Relaxed structures: MgCd4S2Te3

In MgCd4S2Te3, every Mg atom was replaced by Be or Zn. Each began in the structure of MgCd4S2Te3, and the atoms and the lattice relaxed within its symmetry.

MgCd4S2Te3 (R3m), relaxed in PBEsol (VASP):
{"group": "R3m", "cell": {"a": 4.39, "c": 53.816}, "sites": [["Cd", "3a", 0, 0, 0.0055], ["Cd", "3a", 0, 0, 0.1942], ["Cd", "3a", 0, 0, 0.3982], ["Cd", "3a", 0, 0, 0.6], ["Mg", "3a", 0, 0, 0.8031], ["S", "3a", 0, 0, 0.0523], ["S", "3a", 0, 0, 0.8483], ["Te", "3a", 0, 0, 0.2463], ["Te", "3a", 0, 0, 0.4503], ["Te", "3a", 0, 0, 0.6517]]}

MgCd4S2Te3 (R3m), relaxed in LDA+U (our DFT code):
{"group": "R3m", "cell": {"a": 4.333, "c": 53.166}, "sites": [["Cd", "3a", 0, 0, 0.3999], ["Cd", "3a", 0, 0, 0.6019], ["Cd", "3a", 0, 0, 0.8058], ["Cd", "3a", 0, 0, 0.9944], ["Mg", "3a", 0, 0, 0.1969], ["S", "3a", 0, 0, 0.1515], ["S", "3a", 0, 0, 0.9477], ["Te", "3a", 0, 0, 0.3483], ["Te", "3a", 0, 0, 0.5498], ["Te", "3a", 0, 0, 0.7537]]}

MgCd4S2Te3 (R3m), relaxed in LDA (CP2K):
{"group": "R3m", "cell": {"a": 4.367, "c": 53.494}, "sites": [["Cd", "3a", 0, 0, 0.0055], ["Cd", "3a", 0, 0, 0.1942], ["Cd", "3a", 0, 0, 0.398], ["Cd", "3a", 0, 0, 0.6], ["Mg", "3a", 0, 0, 0.803], ["S", "3a", 0, 0, 0.0523], ["S", "3a", 0, 0, 0.8486], ["Te", "3a", 0, 0, 0.2464], ["Te", "3a", 0, 0, 0.4502], ["Te", "3a", 0, 0, 0.6518]]}

BeCd4S2Te3 (R3m), relaxed in PBEsol (VASP):
{"group": "R3m", "cell": {"a": 4.271, "c": 52.804}, "sites": [["Be", "3a", 0, 0, 0.8032], ["Cd", "3a", 0, 0, 0.0076], ["Cd", "3a", 0, 0, 0.19], ["Cd", "3a", 0, 0, 0.4029], ["Cd", "3a", 0, 0, 0.5991], ["S", "3a", 0, 0, 0.0549], ["S", "3a", 0, 0, 0.8422], ["Te", "3a", 0, 0, 0.2428], ["Te", "3a", 0, 0, 0.456], ["Te", "3a", 0, 0, 0.6514]]}

BeCd4S2Te3 (R3m), relaxed in LDA+U (our DFT code):
{"group": "R3m", "cell": {"a": 4.216, "c": 52.161}, "sites": [["Be", "3a", 0, 0, 0.8031], ["Cd", "3a", 0, 0, 0.0077], ["Cd", "3a", 0, 0, 0.19], ["Cd", "3a", 0, 0, 0.4028], ["Cd", "3a", 0, 0, 0.5991], ["S", "3a", 0, 0, 0.055], ["S", "3a", 0, 0, 0.8423], ["Te", "3a", 0, 0, 0.2428], ["Te", "3a", 0, 0, 0.4559], ["Te", "3a", 0, 0, 0.6514]]}

ZnCd4S2Te3 (R3m), relaxed in r2SCAN (our DFT code):
{"group": "R3m", "cell": {"a": 4.377, "c": 53.791}, "sites": [["Cd", "3a", 0, 0, 0.0065], ["Cd", "3a", 0, 0, 0.1922], ["Cd", "3a", 0, 0, 0.4003], ["Cd", "3a", 0, 0, 0.5996], ["S", "3a", 0, 0, 0.0536], ["S", "3a", 0, 0, 0.8457], ["Te", "3a", 0, 0, 0.2448], ["Te", "3a", 0, 0, 0.453], ["Te", "3a", 0, 0, 0.6518], ["Zn", "3a", 0, 0, 0.8024]]}

ZnCd4S2Te3 (R3m), relaxed in PBEsol (VASP):
{"group": "R3m", "cell": {"a": 4.339, "c": 53.336}, "sites": [["Cd", "3a", 0, 0, 0.0065], ["Cd", "3a", 0, 0, 0.1923], ["Cd", "3a", 0, 0, 0.4002], ["Cd", "3a", 0, 0, 0.5997], ["S", "3a", 0, 0, 0.0536], ["S", "3a", 0, 0, 0.8458], ["Te", "3a", 0, 0, 0.2449], ["Te", "3a", 0, 0, 0.4529], ["Te", "3a", 0, 0, 0.6517], ["Zn", "3a", 0, 0, 0.8023]]}

ZnCd4S2Te3 (R3m), relaxed in LDA+U (our DFT code):
{"group": "R3m", "cell": {"a": 4.284, "c": 52.693}, "sites": [["Cd", "3a", 0, 0, 0.4003], ["Cd", "3a", 0, 0, 0.5999], ["Cd", "3a", 0, 0, 0.8077], ["Cd", "3a", 0, 0, 0.9934], ["S", "3a", 0, 0, 0.154], ["S", "3a", 0, 0, 0.9464], ["Te", "3a", 0, 0, 0.3483], ["Te", "3a", 0, 0, 0.5472], ["Te", "3a", 0, 0, 0.7551], ["Zn", "3a", 0, 0, 0.1977]]}

ZnCd4S2Te3 (R3m), relaxed in LDA (CP2K):
{"group": "R3m", "cell": {"a": 4.313, "c": 52.977}, "sites": [["Cd", "3a", 0, 0, 0.4003], ["Cd", "3a", 0, 0, 0.5997], ["Cd", "3a", 0, 0, 0.8077], ["Cd", "3a", 0, 0, 0.9935], ["S", "3a", 0, 0, 0.1544], ["S", "3a", 0, 0, 0.9463], ["Te", "3a", 0, 0, 0.3482], ["Te", "3a", 0, 0, 0.547], ["Te", "3a", 0, 0, 0.7551], ["Zn", "3a", 0, 0, 0.1978]]}
